Relaxed structures from a DFT study of Y on Zn's site in ZnTe (F-43m)

They can include metastable forms and reference structures, such as a clean host or a free molecule. Learned potentials proposed many of the starting structures, and made any amorphous part.

A periodic cell (Te27YZn26, charge +1), relaxed in r2SCAN+rVV10:
54
Lattice="9.1221 0 -9.1221 0 9.1221 -9.1221 9.1221 9.1221 0" pbc="T T T"
Te 10.691 10.712 -16.71
Te 13.655 13.658 -16.723
Te 16.517 16.541 -16.493
Te 10.653 7.625 -13.674
Te 7.615 10.67 -13.667
Te 13.675 10.664 -13.709
Te 10.661 13.657 -13.727
Te 16.72 13.666 -13.671
Te 13.689 16.732 -13.69
Zn 6.1 6.107 -12.162
Zn 9.126 9.143 -12.153
Zn 12.162 12.17 -12.165
Te 10.879 16.546 -10.856
Te 10.654 4.599 -10.65
Te 4.598 10.669 -10.652
Te 16.631 10.782 -10.747
Te 13.71 13.668 -10.663
Te 7.608 7.614 -10.648
Te 13.688 7.626 -10.641
Te 10.648 10.656 -10.645
Te 7.625 13.711 -10.636
Y 9.058 18.021 -9.19
Zn 6.056 3.106 -9.073
Zn 3.141 6.03 -9.082
Zn 9.131 6.115 -9.127
Zn 6.105 9.146 -9.131
Zn 12.162 9.149 -9.122
Zn 9.137 12.177 -9.124
Te 7.613 4.593 -7.605
Te 4.586 7.624 -7.609
Te 10.65 7.618 -7.61
Te 7.615 10.656 -7.611
Te 13.674 10.668 -7.604
Te 10.651 13.701 -7.609
Zn 3.054 3.083 -6.077
Zn 9.095 3.073 -6.082
Zn 6.093 6.111 -6.081
Zn 12.163 6.108 -6.098
Zn 3.063 9.125 -6.077
Zn 9.139 9.149 -6.098
Zn 6.096 12.172 -6.1
Zn 6.019 0.099 -6.007
Zn 0.056 6.029 -5.995
Te 4.576 4.589 -4.566
Te 7.617 7.626 -4.574
Te 10.654 10.666 -4.58
Zn 3.126 0.094 -3.111
Zn 0.062 3.103 -3.077
Zn 9.108 6.032 -3.133
Zn 6.045 9.128 -3.094
Zn 6.1 3.095 -3.044
Zn 3.063 6.111 -3.047
Zn 3.065 3.08 -0.058
Zn 6.007 6.033 -0.028

A periodic cell (Te27YZn26, charge -1), relaxed in r2SCAN+rVV10:
54
Lattice="9.1221 0 -9.1221 0 9.1221 -9.1221 9.1221 9.1221 0" pbc="T T T"
Y 9.331 9.337 -18.037
Te 13.527 13.52 -16.945
Te 16.593 16.55 -16.71
Te 10.935 11.035 -16.361
Zn 15.13 12.299 -15.318
Zn 12.264 15.112 -15.337
Zn 9.125 6.068 -15.182
Zn 15.22 18.238 -15.22
Zn 12.201 9.181 -15.078
Zn 9.097 12.249 -15.029
Te 13.732 16.65 -13.781
Te 10.641 7.606 -13.685
Te 7.603 10.621 -13.67
Te 16.72 13.668 -13.714
Te 13.764 10.712 -13.644
Te 10.682 13.782 -13.633
Zn 6.139 6.111 -12.188
Zn 12.167 6.127 -12.153
Zn 3.211 9.09 -12.238
Zn 12.189 12.21 -12.165
Zn 9.183 3.17 -12.133
Zn 9.14 9.131 -12.138
Zn 15.222 9.185 -12.137
Zn 9.147 15.241 -12.131
Te 4.655 10.639 -10.7
Te 16.614 10.848 -10.675
Te 7.627 13.695 -10.657
Te 10.818 16.655 -10.725
Te 10.728 4.622 -10.601
Te 7.629 7.593 -10.622
Te 13.708 7.637 -10.649
Te 10.668 10.665 -10.649
Te 13.711 13.732 -10.643
Zn 3.104 6.078 -9.082
Zn 9.169 6.095 -9.111
Zn 12.172 9.136 -9.12
Zn 6.106 9.152 -9.134
Zn 9.131 12.179 -9.125
Zn 6.031 3.152 -9.047
Te 10.667 7.623 -7.575
Te 4.562 7.666 -7.567
Te 7.612 10.671 -7.594
Te 13.683 10.66 -7.584
Te 10.665 13.686 -7.594
Te 7.624 4.606 -7.542
Zn 6.104 6.162 -6.056
Zn 9.156 9.184 -6.068
Zn 3.057 3.064 -6.042
Te 4.587 4.604 -4.56
Te 7.637 7.659 -4.523
Te 10.686 10.655 -4.518
Zn 6.11 3.063 -3.064
Zn 2.009 1.905 -1.105
Zn 5.951 5.951 -0.011

A periodic cell (Te27YZn26, charge -3), relaxed in r2SCAN+rVV10:
54
Lattice="9.1221 0 -9.1221 0 9.1221 -9.1221 9.1221 9.1221 0" pbc="T T T"
Te 10.732 10.78 -16.686
Te 13.684 13.7 -16.694
Te 16.657 16.746 -16.72
Zn 18.176 15.266 -15.272
Zn 12.183 9.258 -15.176
Zn 15.084 12.116 -15.104
Te 16.698 13.755 -13.773
Te 10.596 7.649 -13.743
Te 7.558 10.682 -13.745
Te 10.65 13.633 -13.705
Te 13.666 16.664 -13.662
Te 13.72 10.517 -13.599
Zn 12.107 6.141 -12.184
Zn 9.096 9.19 -12.202
Zn 12.298 12.21 -12.2
Zn 12.168 18.201 -12.184
Zn 15.11 15.097 -12.098
Te 16.239 11.072 -11.187
Te 10.606 4.574 -10.685
Te 7.56 7.625 -10.706
Te 4.54 10.672 -10.681
Te 10.615 10.7 -10.68
Te 7.553 13.75 -10.686
Te 10.734 16.572 -10.741
Te 13.566 7.623 -10.641
Te 13.776 13.553 -10.507
Y 18.013 9.527 -9.566
Zn 9.047 6.091 -9.152
Zn 9.073 12.212 -9.169
Zn 12.235 15.114 -9.211
Zn 12.192 3.133 -9.131
Zn 15.131 6.157 -9.11
Zn 6.052 9.133 -9.135
Zn 12.085 9.146 -9.132
Zn 6.978 1.957 -8.283
Te 7.471 4.594 -7.706
Te 4.472 7.644 -7.644
Te 10.582 7.586 -7.633
Te 7.549 10.689 -7.627
Te 10.6 13.707 -7.626
Te 13.545 10.622 -7.546
Zn 9.057 3.165 -6.187
Zn 6.043 6.127 -6.167
Zn 12.106 6.083 -6.085
Zn 9.067 9.128 -6.136
Zn 15.127 9.096 -6.084
Zn 12.08 12.177 -6.073
Te 7.555 7.599 -4.677
Te 4.504 4.603 -4.595
Te 10.606 10.612 -4.57
Zn 9.102 6.111 -3.186
Zn 6.062 3.091 -3.083
Zn 9.095 12.221 -3.138
Zn 7.081 8.161 -2.04

A periodic cell (Te27YZn26, charge -2, atomic moments summing to 0.5 μB), relaxed in r2SCAN+rVV10:
54
Lattice="9.1221 0 -9.1221 0 9.1221 -9.1221 9.1221 9.1221 0" pbc="T T T"
Te 10.684 10.726 -16.681
Te 13.666 13.671 -16.679
Te 16.582 16.763 -16.698
Zn 18.175 15.288 -15.298
Zn 12.149 9.162 -15.219
Zn 12.138 15.195 -15.179
Zn 6.009 9.118 -15.122
Zn 15.087 12.082 -15.125
Te 16.7 13.753 -13.813
Te 10.584 7.617 -13.731
Te 13.684 10.461 -13.675
Te 7.581 10.677 -13.682
Te 10.702 13.634 -13.637
Te 13.668 16.675 -13.619
Zn 12.12 6.125 -12.193
Zn 9.113 9.154 -12.165
Zn 12.292 12.087 -12.207
Zn 3.046 9.103 -12.135
Zn 15.19 15.105 -12.117
Te 16.261 10.97 -11.427
Te 10.625 4.574 -10.663
Te 7.581 7.596 -10.658
Te 13.567 7.624 -10.661
Te 10.687 16.672 -10.655
Te 4.556 10.669 -10.644
Te 10.626 10.668 -10.642
Te 7.568 13.759 -10.646
Te 13.758 13.549 -10.543
Y 17.83 9.592 -9.501
Zn 12.208 15.137 -9.196
Zn 12.169 3.098 -9.11
Zn 9.099 6.091 -9.117
Zn 15.077 6.14 -9.107
Zn 6.072 9.132 -9.113
Zn 12.12 9.132 -9.1
Zn 15.447 11.829 -9.067
Zn 9.08 12.202 -9.148
Te 7.593 4.533 -7.63
Te 4.519 7.593 -7.645
Te 10.623 7.589 -7.593
Te 13.625 10.625 -7.551
Te 7.581 10.665 -7.604
Te 10.609 13.712 -7.626
Zn 9.141 3.113 -6.059
Zn 6.065 6.078 -6.147
Zn 9.106 9.132 -6.091
Zn 12.115 12.177 -6.094
Te 7.603 7.546 -4.676
Te 4.527 4.582 -4.585
Te 10.65 10.633 -4.563
Zn 0.034 3.166 -3.165
Zn 9.151 6.116 -3.115
Zn 6.074 3.103 -3.041
Zn 7.117 8.034 -2.035

A periodic cell (Te27YZn26, atomic moments summing to 0.5 μB), relaxed in r2SCAN+rVV10:
54
Lattice="9.1221 0 -9.1221 0 9.1221 -9.1221 9.1221 9.1221 0" pbc="T T T"
Te 13.667 13.683 -16.715
Te 10.811 10.83 -16.557
Te 16.609 16.567 -16.644
Te 10.653 7.615 -13.696
Te 7.6 10.636 -13.707
Te 13.698 10.671 -13.686
Te 10.655 13.702 -13.687
Te 16.741 13.702 -13.701
Te 13.696 16.738 -13.692
Zn 6.106 6.107 -12.178
Zn 3.079 9.112 -12.178
Zn 9.13 9.149 -12.178
Zn 12.168 12.186 -12.164
Te 16.59 10.844 -10.823
Te 7.619 7.618 -10.656
Te 4.582 10.649 -10.662
Te 10.651 10.653 -10.654
Te 7.61 13.677 -10.659
Te 13.713 13.691 -10.665
Te 10.77 16.589 -10.739
Te 10.664 4.592 -10.65
Te 13.688 7.617 -10.642
Y 9.121 0.06 -9.126
Zn 6.05 3.095 -9.091
Zn 3.107 6.041 -9.111
Zn 9.136 6.113 -9.13
Zn 6.103 9.149 -9.137
Zn 12.17 9.149 -9.122
Zn 9.137 12.182 -9.13
Te 7.612 4.59 -7.609
Te 4.587 7.615 -7.617
Te 10.649 7.619 -7.605
Te 7.616 10.656 -7.609
Te 13.693 10.652 -7.601
Te 10.666 13.681 -7.609
Zn 3.065 3.053 -6.077
Zn 0.048 6.057 -6.072
Zn 6.096 6.108 -6.085
Zn 12.165 6.107 -6.083
Zn 15.192 9.108 -6.084
Zn 9.142 9.156 -6.083
Zn 6.098 12.187 -6.094
Zn 9.091 3.106 -6.031
Zn 3.11 9.113 -6.045
Te 4.577 4.579 -4.569
Te 7.62 7.617 -4.569
Te 10.676 10.644 -4.559
Zn 6.093 3.044 -3.066
Zn 0.072 3.116 -3.108
Zn 3.058 6.111 -3.053
Zn 9.106 6.06 -3.069
Zn 6.054 9.116 -3.086
Zn 3.099 3.08 -0.049
Zn 6.033 6.018 -0.034

A periodic cell (Te27YZn26, charge +1), relaxed in r2SCAN+rVV10:
54
Lattice="9.1221 0 -9.1221 0 9.1221 -9.1221 9.1221 9.1221 0" pbc="T T T"
Te 10.55 10.571 -16.821
Te 13.618 13.619 -16.728
Te 16.514 16.525 -16.454
Te 10.65 7.606 -13.661
Te 13.62 10.645 -13.746
Te 7.61 10.66 -13.652
Te 10.638 13.62 -13.747
Te 16.7 13.657 -13.681
Te 13.673 16.71 -13.692
Zn 6.085 6.091 -12.157
Zn 12.189 6.101 -12.153
Zn 15.128 9.146 -12.236
Zn 12.144 12.154 -12.168
Zn 9.119 9.124 -12.146
Te 16.564 10.851 -10.798
Te 10.911 16.524 -10.848
Te 13.684 13.657 -10.663
Te 10.652 4.586 -10.64
Te 7.598 7.596 -10.645
Te 13.695 7.623 -10.627
Te 10.638 10.64 -10.638
Te 4.593 10.66 -10.634
Te 7.628 13.713 -10.615
Zn 6.025 3.12 -9.054
Zn 3.14 6.011 -9.057
Zn 15.117 6.018 -9.113
Zn 9.12 6.1 -9.123
Zn 6.096 9.124 -9.123
Zn 12.154 9.137 -9.113
Zn 9.132 12.161 -9.112
Te 7.603 4.585 -7.591
Te 4.583 7.606 -7.592
Te 10.639 7.606 -7.605
Te 7.606 10.64 -7.605
Te 13.67 10.652 -7.593
Te 10.647 13.682 -7.595
Zn 9.092 3.01 -6.121
Zn 3.053 3.066 -6.066
Zn 6.091 6.101 -6.053
Zn 12.146 6.082 -6.098
Zn 2.996 9.113 -6.126
Zn 9.131 9.137 -6.089
Zn 6.076 12.154 -6.101
Zn 6.011 0.088 -5.985
Zn 0.061 6.012 -5.981
Te 10.649 10.651 -4.571
Te 4.572 4.573 -4.549
Te 7.616 7.624 -4.547
Zn 3.135 0.088 -3.109
Zn 0.064 3.12 -3.094
Zn 9.13 6.018 -3.125
Zn 6.101 3.088 -3.022
Y 8.878 8.793 -0.244
Zn 3.002 3.011 -0.032

A periodic cell (Te27YZn26, atomic moments summing to 0.5 μB), relaxed in r2SCAN+rVV10:
54
Lattice="9.1221 0 -9.1221 0 9.1221 -9.1221 9.1221 9.1221 0" pbc="T T T"
Zn 15.073 15.082 -18.195
Te 13.463 13.481 -16.959
Te 16.62 16.643 -16.719
Te 10.828 10.87 -16.267
Zn 15.102 12.26 -15.342
Zn 12.222 15.107 -15.341
Zn 9.133 6.111 -15.205
Zn 12.281 9.073 -15.032
Te 16.676 13.7 -13.784
Te 13.721 16.661 -13.814
Te 10.647 7.585 -13.644
Te 7.578 10.643 -13.627
Te 13.764 10.696 -13.641
Te 10.679 13.746 -13.647
Zn 9.122 3.17 -12.258
Zn 6.11 6.111 -12.202
Zn 12.174 12.181 -12.157
Zn 12.202 6.106 -12.131
Zn 9.14 9.139 -12.137
Zn 15.224 9.146 -12.137
Te 10.885 16.625 -10.814
Te 10.619 4.608 -10.67
Te 4.608 10.6 -10.711
Te 16.681 10.816 -10.712
Te 13.728 13.694 -10.655
Te 7.607 7.6 -10.646
Te 13.715 7.622 -10.62
Te 10.66 10.659 -10.637
Te 7.62 13.724 -10.618
Zn 6.069 3.115 -9.068
Zn 3.132 6.054 -9.092
Zn 9.133 6.115 -9.111
Zn 6.108 9.144 -9.13
Zn 12.174 9.14 -9.118
Y 0.28 9.261 -9.057
Zn 9.134 12.182 -9.124
Te 7.615 4.603 -7.564
Te 4.587 7.632 -7.582
Te 10.658 7.614 -7.597
Te 7.601 10.67 -7.61
Te 13.686 10.672 -7.597
Te 10.66 13.71 -7.61
Zn 6.096 0.043 -6.087
Zn 3.054 3.086 -6.068
Zn 9.143 9.169 -6.097
Zn 6.104 6.133 -6.049
Zn 9.026 3.167 -5.893
Te 10.658 10.674 -4.565
Te 4.585 4.589 -4.548
Te 7.637 7.646 -4.541
Zn 12.306 9.135 -3.209
Zn 6.101 3.092 -3.008
Zn 9.123 6.095 -3.038
Zn 2.391 2.369 -0.519

A periodic cell (Te27YZn26, charge -1), relaxed in r2SCAN+rVV10:
54
Lattice="9.1221 0 -9.1221 0 9.1221 -9.1221 9.1221 9.1221 0" pbc="T T T"
Zn 12.024 12.015 -18.197
Zn 15.022 15.123 -17.991
Te 10.516 10.385 -16.858
Te 13.591 13.51 -16.669
Te 16.679 16.696 -16.678
Zn 9.174 12.016 -15.351
Zn 9.143 6.138 -15.172
Zn 12.134 9.218 -15.239
Zn 12.184 15.174 -15.186
Te 10.699 13.511 -13.782
Te 7.603 10.658 -13.672
Te 13.664 10.709 -13.704
Te 16.744 13.713 -13.678
Te 13.684 16.715 -13.688
Te 10.686 7.63 -13.649
Zn 9.385 15.123 -12.345
Zn 9.111 3.082 -12.152
Zn 6.094 6.107 -12.158
Zn 9.131 9.144 -12.16
Zn 12.179 6.106 -12.11
Zn 15.246 9.501 -12.108
Zn 12.196 12.172 -12.118
Te 10.703 16.699 -10.691
Te 10.68 4.562 -10.632
Te 7.626 7.601 -10.628
Te 4.581 10.659 -10.644
Te 10.648 10.654 -10.611
Te 13.688 13.716 -10.632
Te 7.633 13.778 -10.619
Te 13.621 7.544 -10.474
Te 17.088 10.879 -10.276
Zn 6.089 3.086 -9.139
Zn 3.078 6.137 -9.1
Zn 9.139 6.058 -9.11
Zn 6.097 9.143 -9.12
Zn 9.153 12.224 -9.093
Zn 12.157 9.161 -9.04
Te 7.616 4.566 -7.57
Te 4.604 7.635 -7.562
Te 10.668 7.575 -7.585
Te 7.64 10.65 -7.595
Te 13.69 10.693 -7.581
Te 10.668 13.737 -7.578
Zn 6.068 0.013 -6.071
Zn 3.075 3.106 -6.054
Zn 6.14 6.109 -6.066
Zn 9.217 9.159 -6.091
Zn 6.135 12.171 -6.048
Te 7.779 7.547 -4.622
Te 10.671 10.698 -4.557
Te 4.591 4.623 -4.535
Zn 3.063 0.017 -3.061
Zn 6.106 3.103 -3.021
Y 7.648 7.919 -1.477

A periodic cell (Te27YZn26, charge -2, atomic moments summing to 0.5 μB), relaxed in r2SCAN+rVV10:
54
Lattice="9.1221 0 -9.1221 0 9.1221 -9.1221 9.1221 9.1221 0" pbc="T T T"
Zn 15.22 15.191 -18.164
Y 9.485 9.602 -17.853
Te 13.691 13.645 -16.744
Te 16.703 16.694 -16.669
Te 11.15 11.02 -16.073
Zn 12.165 15.136 -15.197
Zn 9.072 6.1 -15.084
Zn 15.079 12.065 -15.109
Te 13.628 10.435 -13.707
Te 7.586 10.627 -13.68
Te 16.65 13.628 -13.678
Te 13.676 16.704 -13.695
Te 10.628 7.558 -13.554
Te 10.644 13.723 -13.572
Zn 9.09 3.075 -12.155
Zn 15.173 9.142 -12.159
Zn 12.259 12.073 -12.237
Zn 15.2 15.194 -12.152
Zn 12.168 18.22 -12.185
Zn 12.168 6.077 -12.089
Zn 9.121 9.135 -12.133
Zn 6.106 12.143 -12.138
Zn 9.176 15.246 -12.069
Te 4.575 10.624 -10.656
Te 16.637 10.701 -10.689
Te 13.67 13.656 -10.672
Te 10.63 4.533 -10.606
Te 7.599 7.594 -10.634
Te 13.707 7.586 -10.58
Te 10.646 10.666 -10.622
Te 7.61 13.692 -10.613
Te 10.716 16.737 -10.632
Zn 6.054 3.084 -9.123
Zn 3.13 6.123 -9.124
Zn 9.125 6.093 -9.105
Zn 6.097 9.121 -9.11
Zn 12.157 9.133 -9.11
Zn 2.977 12.064 -9.127
Zn 9.144 12.201 -9.074
Te 7.604 4.556 -7.584
Te 4.657 7.588 -7.572
Te 10.646 7.595 -7.567
Te 7.596 10.661 -7.581
Te 13.666 10.666 -7.579
Te 10.648 13.751 -7.571
Zn 1.987 8.052 -7.083
Zn 3.033 3.097 -6.061
Zn 9.109 9.143 -6.058
Zn 15.18 9.094 -6.091
Zn 9.093 3.111 -6.002
Zn 6.121 6.101 -6.04
Te 4.58 4.571 -4.519
Te 7.642 7.598 -4.5
Te 10.643 10.666 -4.546

A periodic cell (Te27YZn26, charge -2, atomic moments summing to 0.5 μB), relaxed in r2SCAN+rVV10:
54
Lattice="9.1221 0 -9.1221 0 9.1221 -9.1221 9.1221 9.1221 0" pbc="T T T"
Te 16.607 16.733 -16.754
Te 10.683 10.731 -16.748
Te 13.67 13.655 -16.689
Zn 18.196 15.313 -15.307
Zn 12.185 9.274 -15.184
Zn 15.151 12.125 -15.109
Te 7.561 10.66 -13.758
Te 16.707 13.817 -13.801
Te 10.609 7.667 -13.745
Te 10.69 13.595 -13.686
Te 13.661 16.666 -13.656
Te 13.753 10.531 -13.586
Zn 9.163 15.152 -12.252
Zn 12.132 6.172 -12.202
Zn 9.098 9.188 -12.196
Zn 12.173 18.216 -12.178
Zn 12.321 12.205 -12.124
Zn 15.114 15.124 -12.084
Te 16.301 11.36 -11.082
Te 10.646 4.604 -10.694
Te 7.577 7.624 -10.693
Te 4.558 10.66 -10.68
Te 10.64 10.67 -10.667
Te 7.577 13.705 -10.676
Te 10.716 16.602 -10.719
Te 13.642 7.608 -10.622
Te 13.741 13.631 -10.466
Y 17.879 9.479 -9.623
Zn 9.067 6.086 -9.153
Zn 9.111 12.19 -9.153
Zn 12.18 3.097 -9.149
Zn 15.137 6.056 -9.105
Zn 6.073 9.131 -9.134
Zn 12.118 9.134 -9.113
Zn 12.205 15.17 -9.143
Zn 7.026 1.967 -8.15
Te 7.505 4.625 -7.651
Te 10.611 7.569 -7.626
Te 4.509 7.661 -7.609
Te 7.577 10.671 -7.617
Te 13.551 10.652 -7.556
Te 10.6 13.717 -7.611
Zn 9.092 3.146 -6.171
Zn 6.05 6.143 -6.121
Zn 12.122 6.069 -6.071
Zn 9.1 9.127 -6.135
Zn 15.086 9.098 -6.091
Zn 12.102 12.203 -6.071
Te 4.524 4.607 -4.58
Te 7.642 7.565 -4.616
Te 10.63 10.616 -4.581
Zn 0.061 3.181 -3.236
Zn 6.073 3.068 -3.095
Zn 6.579 8.867 -2.595

A periodic cell (Te64YZn63, charge +1), relaxed in r2SCAN+rVV10:
128
Lattice="-12.1628 0 12.1628 0 12.1628 12.1628 -12.1628 12.1628 0" pbc="T T T"
Zn -3.104 3.099 0.041
Zn -6.071 6.067 0.015
Zn -9.035 9.034 0.035
Zn -9.117 6.076 3.048
Zn -3.048 6.09 3.047
Zn -6.075 9.114 3.046
Zn -3.125 0.044 3.124
Zn -6.094 3.049 3.051
Zn -0.043 3.088 3.089
Zn -12.13 9.034 3.13
Zn -9.076 12.126 3.088
Te -4.562 4.56 4.562
Te -7.601 7.598 4.562
Te -10.646 10.637 4.574
Te -13.687 13.679 4.576
Zn -6.083 0.006 6.082
Zn -9.115 3.048 6.073
Zn -3.05 3.049 6.092
Zn -12.149 6.067 6.093
Zn -6.081 6.083 6.083
Zn -0.019 6.063 6.064
Zn -15.204 9.119 6.096
Zn -9.117 9.114 6.088
Zn -3.047 9.115 6.075
Zn -6.093 12.142 6.071
Zn -12.167 12.16 6.101
Zn -9.127 15.197 6.087
Te -7.601 4.56 7.602
Te -10.645 7.599 7.605
Te -4.561 7.599 7.603
Te -13.686 10.637 7.607
Te -7.606 10.636 7.604
Te -16.724 13.677 7.601
Te -10.643 13.68 7.606
Te -13.686 16.718 7.605
Zn -9.04 0.044 9.04
Zn -0.032 9.034 9.032
Zn -6.069 3.05 9.113
Zn -12.125 3.099 9.062
Zn -15.202 6.088 9.125
Zn -9.116 6.09 9.115
Zn -3.046 6.079 9.118
Zn -18.231 9.119 9.123
Zn -12.162 9.125 9.125
Zn -6.088 9.116 9.117
Zn -3.108 12.132 9.056
Zn -15.203 12.164 9.123
Zn -9.126 12.161 9.124
Zn -12.166 15.199 9.124
Zn -6.094 15.196 9.119
Zn -9.124 18.225 9.12
Te -10.644 4.571 10.641
Te -13.685 7.602 10.641
Te -7.606 7.601 10.642
Te -16.719 10.637 10.64
Te -10.644 10.641 10.644
Te -4.574 10.64 10.645
Te -19.748 13.679 10.639
Te -13.683 13.679 10.643
Te -7.607 13.68 10.642
Te -16.72 16.719 10.64
Te -10.642 16.714 10.642
Te -13.68 19.753 10.646
Zn -9.073 3.088 12.118
Zn -6.1 6.063 12.145
Zn -3.132 9.034 12.131
Y -12.187 24.204 12.142
Zn -12.165 6.1 12.162
Zn -15.201 9.124 12.164
Zn -9.127 9.124 12.161
Zn -18.224 12.16 12.16
Zn -12.164 12.163 12.162
Zn -6.103 12.161 12.165
Zn -15.202 15.2 12.16
Zn -9.125 15.2 12.165
Zn -12.164 18.222 12.163
Te -13.684 4.571 13.682
Te -16.721 7.6 13.682
Te -10.643 7.602 13.683
Te -19.752 10.638 13.681
Te -13.682 10.641 13.682
Te -7.608 10.637 13.685
Te -16.72 13.68 13.683
Te -10.643 13.679 13.683
Te -4.578 13.679 13.687
Te -19.76 16.725 13.686
Te -13.685 16.714 13.684
Te -7.605 16.718 13.686
Te -16.764 19.72 13.698
Te -10.646 19.751 13.681
Te -22.701 13.791 13.785
Te -13.878 22.611 13.877
Zn -9.129 6.084 15.197
Zn -12.165 9.124 15.2
Zn -6.099 9.117 15.201
Zn -15.201 12.161 15.2
Zn -9.124 12.164 15.202
Zn -18.239 15.197 15.199
Zn -12.161 15.2 15.201
Zn -15.207 18.225 15.202
Te -13.684 7.6 16.72
Te -16.721 10.636 16.72
Te -10.641 10.637 16.719
Te -19.756 13.682 16.732
Te -13.684 13.68 16.719
Te -7.603 13.678 16.726
Te -22.803 16.725 16.729
Te -16.73 16.716 16.725
Te -10.641 16.718 16.722
Te -19.769 19.75 16.72
Te -16.747 22.783 16.745
Te -13.701 19.722 16.759
Zn -9.126 9.117 18.227
Zn -12.162 12.161 18.223
Zn -15.207 15.196 18.232
Zn -18.247 18.24 18.242
Te -16.752 13.683 19.736
Te -13.696 16.728 19.75
Te -22.791 19.72 19.725
Te -19.746 22.783 19.743
Te -13.682 10.64 19.752
Te -10.641 13.679 19.75
Te -19.764 16.715 19.759
Te -16.724 19.753 19.766
Te -22.612 22.612 22.613
Te -13.819 13.816 22.674
Te -16.74 16.728 22.794
Te -19.731 19.722 22.789

A periodic cell (Te64YZn63, charge -1), relaxed in r2SCAN+rVV10:
128
Lattice="-12.1628 0 12.1628 0 12.1628 12.1628 -12.1628 12.1628 0" pbc="T T T"
Zn -3.116 3.124 0.042
Zn -6.083 6.096 0.016
Zn -9.074 9.073 0.018
Zn -9.125 6.078 3.046
Zn -6.089 3.042 3.052
Zn -9.109 12.171 3.154
Zn -12.199 15.242 3.181
Te -4.564 4.564 4.558
Te -7.604 7.606 4.555
Te -10.666 10.617 4.579
Te -13.718 13.652 4.585
Zn -3.058 3.032 6.077
Zn -6.096 6.08 6.08
Zn -0.007 6.099 6.096
Zn -9.133 9.114 6.082
Zn -12.177 12.15 6.099
Zn -6.078 12.168 6.092
Te -7.605 4.562 7.595
Te -10.653 7.6 7.588
Te -4.566 7.602 7.595
Te -13.697 10.623 7.607
Te -7.607 10.637 7.601
Te -16.72 13.666 7.579
Te -10.645 13.681 7.597
Te -13.693 16.717 7.596
Zn -6.054 3.037 9.093
Zn -12.118 3.128 9.141
Zn -15.189 6.082 9.106
Zn -9.134 6.102 9.116
Zn -3.063 6.059 9.114
Zn -18.227 9.119 9.106
Zn -12.168 9.111 9.122
Zn -6.106 9.105 9.121
Zn -21.152 12.151 9.056
Zn -15.213 12.158 9.12
Zn -9.13 12.161 9.117
Zn -3.098 12.152 9.095
Zn -12.169 15.201 9.114
Zn -6.087 15.211 9.123
Zn -9.12 18.241 9.122
Zn -12.179 21.235 9.092
Te -13.686 7.593 10.646
Te -16.726 10.634 10.642
Te -10.646 10.637 10.638
Te -4.585 10.635 10.636
Te -19.687 13.684 10.597
Te -13.687 13.679 10.637
Te -7.607 13.681 10.641
Te -16.737 16.728 10.643
Te -10.646 16.719 10.64
Te -13.692 19.74 10.631
Te -10.592 4.619 10.664
Te -7.598 7.592 10.651
Zn -10.151 1.95 11.065
Zn -3.127 9.036 12.127
Zn -9.137 9.095 12.15
Zn -15.235 15.192 12.146
Zn -12.152 6.072 12.157
Zn -15.204 9.12 12.151
Zn -18.254 12.171 12.152
Zn -12.17 12.158 12.155
Zn -6.104 12.155 12.169
Y -24.149 12.359 12.234
Zn -9.127 15.203 12.162
Zn -18.322 18.167 12.225
Zn -12.177 18.227 12.167
Te -19.891 16.593 13.509
Te -13.676 4.56 13.713
Te -16.725 7.613 13.694
Te -10.635 7.586 13.694
Te -13.686 10.64 13.681
Te -7.62 10.63 13.678
Te -19.791 10.667 13.699
Te -16.744 13.692 13.689
Te -10.646 13.678 13.679
Te -4.58 13.681 13.685
Te -13.694 16.702 13.677
Te -7.605 16.721 13.683
Te -16.77 19.709 13.681
Te -10.646 19.75 13.681
Te -13.807 22.663 13.743
Te -22.552 13.989 14.001
Zn -18.331 15.299 15.111
Zn -21.205 18.145 15.101
Zn -15.201 6.093 15.207
Zn -18.259 9.145 15.196
Zn -12.153 9.118 15.189
Zn -6.103 9.093 15.188
Zn -15.214 12.178 15.187
Zn -9.126 12.158 15.201
Zn -3.079 12.151 15.213
Zn -12.168 15.202 15.202
Zn -15.224 18.222 15.195
Zn -12.169 21.237 15.231
Te -13.684 7.614 16.727
Te -16.724 10.648 16.722
Te -10.648 10.639 16.722
Te -13.685 13.677 16.723
Te -7.607 13.679 16.719
Te -16.746 16.703 16.703
Te -10.643 16.717 16.72
Te -19.779 19.717 16.685
Te -13.7 19.732 16.725
Te -16.737 22.775 16.708
Te -19.709 13.707 16.756
Te -22.795 16.787 16.761
Zn -15.208 9.133 18.245
Zn -9.119 9.084 18.193
Zn -6.067 12.151 18.209
Zn -21.292 15.209 18.225
Zn -15.215 15.213 18.223
Zn -18.248 18.237 18.222
Zn -12.172 18.236 18.238
Zn -15.209 21.27 18.237
Zn -12.152 12.177 18.252
Zn -9.129 15.196 18.251
Te -13.692 16.725 19.737
Te -19.722 22.747 19.683
Te -13.686 10.646 19.773
Te -16.737 13.694 19.753
Te -10.631 13.678 19.775
Te -19.768 16.722 19.764
Te -16.725 19.745 19.753
Te -22.798 19.753 19.755
Te -13.87 13.844 22.69
Te -22.653 22.653 22.655
Te -16.752 16.76 22.799
Te -19.74 19.746 22.798
